Er4GdZn5 (P4/mmm)

The starting structure is that of CeLa4Zn5 (P4/mmm), with Ce replaced by Gd, and La replaced by Er.

VASP relaxed the atoms and the lattice in PBE+U, with PBE PAW potentials (Zn, Gd, Er_3), a 520 eV cutoff, Gaussian smearing of 0.1 eV, U = 6 eV on Gd f and 8×8×2 k-points along the computed cell's own vectors. The spins are collinear and spin–orbit coupling is left out, so no moment has an orbital part. An atom's moment is the part within a sphere round it, so the atoms' moments needn't add up to the cell's. In a test, a search of spin orders like the one below ended with antiparallel spins for three in four known antiferromagnets, and with parallel ones for seven in eight ferromagnets.

Computing times, on virtual CPUs of a shared server
Method | k-points | Work | Runs | Total CPU time
PBE+U (VASP) | 8×8×2 | 1 cell of 10 atoms, relaxed | 6 | 60 h
A total includes any relaxation, mostly from another method's geometry, and further runs for band edges, spin states, other properties or references, whose cells and meshes can differ.

The 4f electrons of Er are frozen in the core, as in Er³⁺, so no computed moment includes theirs. By Hund's rules the free ion has 9 μB, from spin and orbit together, and a crystal's field can lower that. The PBE+U formation energy is against the pure elements, each relaxed by the same method, and has no fitted corrections. In a test on known compounds, such values lay typically 0.05 eV per atom from measured enthalpies, and over 0.18 in one case of ten. It doesn't show whether the crystal is stable against other compounds.

The crystal is tetragonal (P4/mmm). Its 10-atom cell in fractional coordinates:
a, b, c = 3.55, 3.55, 17.79 Å; α, β, γ = 90°, 90°, 90°
Zn 0.5 0.5 0.1068
Zn 0.5 0.5 0.3018
Zn 0.5 0.5 0.5
Zn 0.5 0.5 0.6982
Zn 0.5 0.5 0.8932
Gd 0 0 0
Er 0 0 0.2029
Er 0 0 0.4012
Er 0 0 0.5988
Er 0 0 0.7971

Spin moments in μB, without the 4f electrons of Er, in the same order of atoms:
PBE+U: 0.01 0.01 0.01 0.01 0.01 7.08 0.08 0.06 0.06 0.08

Property | Method and value
Net spin moment of the 10-atom cell, without the 4f electrons of Er | PBE+U gives 8.10 μB
Formation energy | PBE+U gives −0.347 eV/atom
Volume | PBE+U gives 22.43 Å³ per atom

In PBE+U the state given has parallel spins, and no gap or one of under 0.1 eV. Its spins started with sizes of 7 μB on Gd. The crystal was first relaxed from a start with parallel spins, and one other pattern of signs was then tried at that geometry. The first state is the one given. The other had antiparallel spins that cancel, and lay 92 meV per atom of Gd above it. An order that wasn't tried may lie lower. The relaxation kept the symmetry of the atoms and their starting spins. Any distortions of under 0.02 Å were then averaged out.